Relaxed structures: In4GaAlSb6

In In4GaAlSb6, one In atom in 8 (site 3 of 4) was replaced by Mg or Cd. All runs used one cell of 24 atoms, in which the atoms and the lattice relaxed.

Mg substituting for In (site 3 of 4) in In4GaAlSb6 (Pm), 1 in 8, relaxed in r2SCAN (VASP):
24
Lattice="7.8679 4.5146 -0.0551 -7.8679 4.5146 0.0551 -0.0776 -4.5146 11.135" pbc="T T T"
Sb -1.307 2.257 1.006
Sb 2.633 4.505 1.019
Sb -1.293 6.772 1.034
Sb -5.234 4.524 1.074
Al 2.632 4.54 3.727
In -1.404 2.257 3.84
Mg 6.531 2.257 3.756
Al -5.236 4.489 3.782
Sb -6.508 2.257 4.541
Sb 1.372 2.257 4.513
Sb -2.739 -0.051 4.761
Sb -2.739 4.565 4.761
In -6.593 2.257 7.345
In 1.27 2.257 7.335
Ga -2.719 0.017 7.413
Ga -2.719 4.497 7.413
Sb -0.156 -0.01 8.268
Sb -3.922 2.257 8.34
Sb 3.962 2.257 8.273
Sb -0.156 4.525 8.268
In -0.083 0.019 11.1
In 3.855 2.257 11.098
In -0.083 4.496 11.1
In -3.976 2.257 11.155

Mg substituting for In (site 3 of 4) in In4GaAlSb6 (Pm), 1 in 8, relaxed in PBE (VASP):
24
Lattice="7.9568 4.5651 -0.0583 -7.9568 4.5651 0.0583 -0.0822 -4.5651 11.2396" pbc="T T T"
In -3.939 6.848 0.031
Sb -1.317 2.283 1.011
Sb 2.664 4.556 1.033
Sb -5.293 4.575 1.091
Sb -1.303 6.848 1.052
Mg 6.608 2.283 3.798
Al -5.295 4.538 3.821
Al 2.662 4.592 3.763
In -1.424 2.283 3.875
Sb 1.389 2.283 4.545
Sb -6.581 2.283 4.58
Sb -2.771 -0.056 4.796
Sb -2.771 4.621 4.796
Ga 5.198 -0.017 7.423
In -6.672 2.283 7.417
In 1.279 2.283 7.398
Ga -2.759 0.017 7.481
Sb -0.162 -0.01 8.342
Sb -0.162 4.575 8.342
Sb -3.973 2.283 8.424
Sb 3.999 2.283 8.351
In -0.086 0.022 11.205
In -0.086 4.543 11.205
In -4.061 -2.283 11.267

Cd substituting for In (site 3 of 4) in In4GaAlSb6 (Pm), 1 in 8, relaxed in r2SCAN (VASP):
24
Lattice="7.8658 4.5182 -0.0517 -7.8658 4.5182 0.0517 -0.0729 -4.5182 11.1334" pbc="T T T"
In -3.906 6.777 0.025
Sb -1.306 2.259 0.994
Sb 2.633 4.513 1.014
Sb -1.294 6.777 1.026
Sb -5.233 4.524 1.066
Al 2.626 4.536 3.715
In -1.385 2.259 3.82
Cd 6.523 2.259 3.764
Al -5.24 4.501 3.767
Sb 1.376 2.259 4.517
Sb -6.494 2.259 4.553
Sb -2.741 -0.033 4.762
Sb -2.741 4.551 4.762
In 1.272 2.259 7.339
Ga -2.713 0.014 7.418
Ga 5.153 -0.014 7.366
In -6.591 2.259 7.358
Sb -0.152 -0.008 8.266
Sb -3.914 2.259 8.339
Sb 3.963 2.259 8.27
Sb -0.152 4.526 8.266
In -0.077 0.018 11.1
In 3.861 2.259 11.096
In -0.077 4.501 11.1

Cd substituting for In (site 3 of 4) in In4GaAlSb6 (Pm), 1 in 8, relaxed in PBE (VASP):
24
Lattice="7.9566 4.5737 -0.0517 -7.9566 4.5737 0.0517 -0.073 -4.5737 11.2576" pbc="T T T"
In -3.951 6.861 0.027
Sb -1.317 2.287 1.003
Sb 2.664 4.567 1.032
Sb -1.306 6.861 1.04
Sb -5.293 4.58 1.084
Cd 6.6 2.287 3.806
Al -5.299 4.555 3.809
Al 2.658 4.592 3.757
In -1.401 2.287 3.861
Sb -6.567 2.287 4.6
Sb 1.398 2.287 4.564
Sb -2.773 -0.036 4.809
Sb -2.773 4.61 4.809
Ga 5.207 -0.013 7.45
In -6.669 2.287 7.44
In 1.287 2.287 7.419
Ga -2.75 0.013 7.501
Sb -0.152 -0.007 8.356
Sb -3.962 2.287 8.433
Sb 4.006 2.287 8.368
Sb -0.152 4.581 8.356
In -0.076 0.019 11.222
In 3.906 2.287 11.227
In -0.076 4.555 11.222
